Crystal record: Pb3HgTe4 (P-43m)

Pb3HgTe4 was derived from Pb3ZnSe4 (P-43m; itself made from Cd3ZnS4 by substitution) by replacing Se by Te, then replacing Zn by Hg.

Method
VASP relaxed the cell in r2SCAN, with PBE PAW potentials (Te, Hg, Pb_d), a 450 eV cutoff, Gaussian smearing of 0.02 eV. That geometry also served for MVS (VASP). A copy was also relaxed with PBEsol (GPAW) and the machine-learned potential SevenNet-l3i5.

Computing times, on virtual CPUs of a shared Intel Xeon server
Method | k-points | One run
r2SCAN (VASP) | 4×4×4 | not given
r2SCAN (GPAW) | 4×4×4 | 8.5 min on 8 CPUs
PBEsol (GPAW) | 4×4×4 | 80 s on 2 CPUs
LAK (VASP) | 4×4×4 | not given
MVS (VASP) | 4×4×4 | not given
HSE06 (VASP) | 2×2×2 | not given
SevenNet-l3i5 | n/a | under 1 s on 1 CPU
One run is the wall time to compute the 8-atom cell from scratch, at fixed geometry with those k-points, plus any analysis of its bands, orbitals and charges, which differs between methods.

A machine-learned potential finds that this structure, once disturbed, distorts and gains at least 107 meV per atom. Spin-orbit coupling is left out of the properties listed below, though the crystal holds Hg, Pb and Te. MVS is the meta-GGA “made very simple”, a forerunner of SCAN.

Structure
The crystal is cubic (P-43m). Its primitive cell in extended XYZ format, in Å:
8
Lattice="7.1121 0 0 0 7.1121 0 0 0 7.1121" pbc="T T T"
Hg 0 0 0
Te 5.449 5.449 1.663
Te 5.449 1.663 5.449
Te 1.663 5.449 5.449
Te 1.663 1.663 1.663
Pb 0 3.556 3.556
Pb 3.556 3.556 0
Pb 3.556 0 3.556

Hg has 4 Te at 2.88 Å.

Stability
At 0 K, SevenNet-l3i5 finds it unstable against strain.

Properties
Property | Method and value
Band gap (eV) | r2SCAN gives 0.00, PBEsol gives 0.00, MVS gives 0.37
Formation energy (eV/atom) | r2SCAN gives −0.217, PBEsol gives −0.073, SevenNet-l3i5 gives −0.201
Volume per atom (Å³) | r2SCAN gives 44.97, PBEsol gives 43.34, SevenNet-l3i5 gives 45.84
Harmonic-mean electron mass (m_e) | MVS gives 0.233
Harmonic-mean hole mass (m_e) | MVS gives 0.55

It has no band gap in r2SCAN. The hybrid PBE0 in the program VASP has no result, as it ends with partly filled bands, in which exact exchange at long range can trap a run.